Relaxed structures: Ba4Mg3Zn

In Ba4Mg3Zn, one Zn atom in 4 was replaced by Ga or In. All runs used one cell of 32 atoms, in which the atoms and the lattice relaxed.

Ba4Mg3Zn (P4/mmm), relaxed in r2SCAN:
{"group": "P4/mmm", "cell": {"a": 4.227, "c": 17.771}, "sites": [["Ba", "2g", 0, 0, 0.1287], ["Ba", "2g", 0, 0, 0.3901], ["Mg", "1c", 0.5, 0.5, 0], ["Mg", "2h", 0.5, 0.5, 0.2574], ["Zn", "1d", 0.5, 0.5, 0.5]]}

Ba4Mg3Zn (P4/mmm), relaxed in HSE06:
{"group": "P4/mmm", "cell": {"a": 4.253, "c": 17.78}, "sites": [["Ba", "2g", 0, 0, 0.1281], ["Ba", "2g", 0, 0, 0.3876], ["Mg", "1c", 0.5, 0.5, 0], ["Mg", "2h", 0.5, 0.5, 0.2559], ["Zn", "1d", 0.5, 0.5, 0.5]]}

Ba4Mg3Zn (P4/mmm), relaxed in HISS:
{"group": "P4/mmm", "cell": {"a": 4.255, "c": 17.844}, "sites": [["Ba", "2g", 0, 0, 0.1282], ["Ba", "2g", 0, 0, 0.388], ["Mg", "1c", 0.5, 0.5, 0], ["Mg", "2h", 0.5, 0.5, 0.2561], ["Zn", "1d", 0.5, 0.5, 0.5]]}

Ga substituting for Zn in Ba4Mg3Zn (P4/mmm), 1 in 4, relaxed in r2SCAN:
{"group": "I4/mmm", "cell": {"a": 8.456, "c": 35.531}, "sites": [["Ba", "16m", 0.248, 0.248, 0.4454], ["Ba", "16m", 0.2499, 0.2499, 0.3147], ["Ga", "2b", 0, 0, 0.5], ["Mg", "4d", 0, 0.5, 0.25], ["Mg", "4e", 0, 0, 0.121], ["Mg", "4e", 0, 0, 0.2501], ["Mg", "4e", 0, 0, 0.3787], ["Mg", "8g", 0, 0.5, 0.1212], ["Zn", "2a", 0, 0, 0], ["Zn", "4c", 0, 0.5, 0]]}

Ga substituting for Zn in Ba4Mg3Zn (P4/mmm), 1 in 4, relaxed in PBEsol:
{"group": "I4/mmm", "cell": {"a": 8.269, "c": 34.725}, "sites": [["Ba", "16m", 0.2487, 0.2487, 0.4454], ["Ba", "16m", 0.2496, 0.2496, 0.3147], ["Ga", "2b", 0, 0, 0.5], ["Mg", "4d", 0, 0.5, 0.25], ["Mg", "4e", 0, 0, 0.1211], ["Mg", "4e", 0, 0, 0.2499], ["Mg", "4e", 0, 0, 0.3791], ["Mg", "8g", 0, 0.5, 0.121], ["Zn", "2a", 0, 0, 0], ["Zn", "4c", 0, 0.5, 0]]}

Ga substituting for Zn in Ba4Mg3Zn (P4/mmm), 1 in 4, relaxed in HSE06:
{"group": "I4/mmm", "cell": {"a": 8.508, "c": 35.493}, "sites": [["Ba", "16m", 0.2468, 0.2468, 0.4444], ["Ba", "16m", 0.2499, 0.2499, 0.3145], ["Ga", "2b", 0, 0, 0.5], ["Mg", "4d", 0, 0.5, 0.25], ["Mg", "4e", 0, 0, 0.1214], ["Mg", "4e", 0, 0, 0.2502], ["Mg", "4e", 0, 0, 0.3779], ["Mg", "8g", 0, 0.5, 0.1217], ["Zn", "2a", 0, 0, 0], ["Zn", "4c", 0, 0.5, 0]]}

Ga substituting for Zn in Ba4Mg3Zn (P4/mmm), 1 in 4, relaxed in HISS:
{"group": "I4/mmm", "cell": {"a": 8.513, "c": 35.609}, "sites": [["Ba", "16m", 0.2467, 0.2467, 0.4446], ["Ba", "16m", 0.2499, 0.2499, 0.3145], ["Ga", "2b", 0, 0, 0.5], ["Mg", "4d", 0, 0.5, 0.25], ["Mg", "4e", 0, 0, 0.1212], ["Mg", "4e", 0, 0, 0.2502], ["Mg", "4e", 0, 0, 0.3781], ["Mg", "8g", 0, 0.5, 0.1216], ["Zn", "2a", 0, 0, 0], ["Zn", "4c", 0, 0.5, 0]]}

In substituting for Zn in Ba4Mg3Zn (P4/mmm), 1 in 4, relaxed in r2SCAN:
{"group": "I4/mmm", "cell": {"a": 8.519, "c": 35.358}, "sites": [["Ba", "16m", 0.2468, 0.2468, 0.0557], ["Ba", "16m", 0.2483, 0.2483, 0.3145], ["In", "2b", 0, 0, 0.5], ["Mg", "4d", 0, 0.5, 0.25], ["Mg", "4e", 0, 0, 0.1232], ["Mg", "4e", 0, 0, 0.2488], ["Mg", "4e", 0, 0, 0.3802], ["Mg", "8g", 0, 0.5, 0.1218], ["Zn", "2a", 0, 0, 0], ["Zn", "4c", 0, 0.5, 0]]}

In substituting for Zn in Ba4Mg3Zn (P4/mmm), 1 in 4, relaxed in PBEsol:
{"group": "I4/mmm", "cell": {"a": 8.339, "c": 34.49}, "sites": [["Ba", "16m", 0.2459, 0.2459, 0.0557], ["Ba", "16m", 0.2477, 0.2477, 0.3145], ["In", "2b", 0, 0, 0.5], ["Mg", "4d", 0, 0.5, 0.25], ["Mg", "4e", 0, 0, 0.1235], ["Mg", "4e", 0, 0, 0.2484], ["Mg", "4e", 0, 0, 0.3807], ["Mg", "8g", 0, 0.5, 0.1217], ["Zn", "2a", 0, 0, 0], ["Zn", "4c", 0, 0.5, 0]]}

In substituting for Zn in Ba4Mg3Zn (P4/mmm), 1 in 4, relaxed in HSE06:
{"group": "I4/mmm", "cell": {"a": 8.561, "c": 35.387}, "sites": [["Ba", "16m", 0.2484, 0.2484, 0.0566], ["Ba", "16m", 0.2488, 0.2488, 0.3143], ["In", "2b", 0, 0, 0.5], ["Mg", "4d", 0, 0.5, 0.25], ["Mg", "4e", 0, 0, 0.1233], ["Mg", "4e", 0, 0, 0.2491], ["Mg", "4e", 0, 0, 0.3792], ["Mg", "8g", 0, 0.5, 0.1224], ["Zn", "2a", 0, 0, 0], ["Zn", "4c", 0, 0.5, 0]]}

In substituting for Zn in Ba4Mg3Zn (P4/mmm), 1 in 4, relaxed in HISS:
{"group": "I4/mmm", "cell": {"a": 8.567, "c": 35.493}, "sites": [["Ba", "16m", 0.2485, 0.2485, 0.0564], ["Ba", "16m", 0.2488, 0.2488, 0.3143], ["In", "2b", 0, 0, 0.5], ["Mg", "4d", 0, 0.5, 0.25], ["Mg", "4e", 0, 0, 0.1233], ["Mg", "4e", 0, 0, 0.249], ["Mg", "4e", 0, 0, 0.3794], ["Mg", "8g", 0, 0.5, 0.1223], ["Zn", "2a", 0, 0, 0], ["Zn", "4c", 0, 0.5, 0]]}
